Relaxed structures: Ru2Rh

A uniaxial stress strained Ru2Rh along [100]. Positive strain is tensile. Indices refer to the conventional cell of the ordered crystal (Cmcm). On the hexagonal axes of the simpler crystal in which Ru and Rh aren't told apart, [100] is of the type <11-20>. The atoms and the rest of the lattice relaxed, so that the only stress is the imposed one.

Ru2Rh (Cmcm), relaxed in r2SCAN (VASP):
{"group": "Cmcm", "cell": {"a": 2.705, "b": 14.081, "c": 4.286}, "sites": [["Rh", "4c", 0, 0.1108, 0.75], ["Ru", "4c", 0, 0.2204, 0.25], ["Ru", "4c", 0, 0.4429, 0.75]]}

Ru2Rh (Cmcm), relaxed in PBEsol (VASP):
{"group": "Cmcm", "cell": {"a": 2.688, "b": 13.994, "c": 4.262}, "sites": [["Rh", "4c", 0, 0.1109, 0.75], ["Ru", "4c", 0, 0.2205, 0.25], ["Ru", "4c", 0, 0.443, 0.75]]}

Ru2Rh (Cmcm), -0.8% uniaxial strain along [100], relaxed in r2SCAN (VASP):
{"group": "Cmcm", "cell": {"a": 2.684, "b": 14.114, "c": 4.293}, "sites": [["Rh", "4c", 0, 0.111, 0.75], ["Ru", "4c", 0, 0.2202, 0.25], ["Ru", "4c", 0, 0.443, 0.75]]}

Ru2Rh (Cmcm), -0.8% uniaxial strain along [100], relaxed in PBEsol (VASP):
{"group": "Cmcm", "cell": {"a": 2.667, "b": 14.027, "c": 4.269}, "sites": [["Rh", "4c", 0, 0.1111, 0.75], ["Ru", "4c", 0, 0.2204, 0.25], ["Ru", "4c", 0, 0.4432, 0.75]]}

Ru2Rh (Cmcm), -1.6% uniaxial strain along [100], relaxed in r2SCAN (VASP):
{"group": "Cmcm", "cell": {"a": 2.662, "b": 14.147, "c": 4.3}, "sites": [["Rh", "4c", 0, 0.1112, 0.75], ["Ru", "4c", 0, 0.2201, 0.25], ["Ru", "4c", 0, 0.4432, 0.75]]}

Ru2Rh (Cmcm), -1.6% uniaxial strain along [100], relaxed in PBEsol (VASP):
{"group": "Cmcm", "cell": {"a": 2.645, "b": 14.059, "c": 4.276}, "sites": [["Rh", "4c", 0, 0.1113, 0.75], ["Ru", "4c", 0, 0.2202, 0.25], ["Ru", "4c", 0, 0.4434, 0.75]]}

Ru2Rh (Cmcm), -2.4% uniaxial strain along [100], relaxed in r2SCAN (VASP):
{"group": "Cmcm", "cell": {"a": 2.64, "b": 14.181, "c": 4.307}, "sites": [["Rh", "4c", 0, 0.1114, 0.75], ["Ru", "4c", 0, 0.22, 0.25], ["Ru", "4c", 0, 0.4434, 0.75]]}

Ru2Rh (Cmcm), -2.4% uniaxial strain along [100], relaxed in PBEsol (VASP):
{"group": "Cmcm", "cell": {"a": 2.624, "b": 14.092, "c": 4.283}, "sites": [["Rh", "4c", 0, 0.1115, 0.75], ["Ru", "4c", 0, 0.2201, 0.25], ["Ru", "4c", 0, 0.4436, 0.75]]}

Ru2Rh (Cmcm), -2.4% uniaxial strain along [100], other dimensions held, relaxed in r2SCAN (VASP):
{"group": "Cmcm", "cell": {"a": 2.64, "b": 14.081, "c": 4.286}, "sites": [["Rh", "4c", 0, 0.1113, 0.75], ["Ru", "4c", 0, 0.2201, 0.25], ["Ru", "4c", 0, 0.4434, 0.75]]}

Ru2Rh (Cmcm), -2.4% uniaxial strain along [100], other dimensions held, relaxed in PBEsol (VASP):
{"group": "Cmcm", "cell": {"a": 2.624, "b": 13.994, "c": 4.262}, "sites": [["Rh", "4c", 0, 0.1114, 0.75], ["Ru", "4c", 0, 0.2202, 0.25], ["Ru", "4c", 0, 0.4435, 0.75]]}
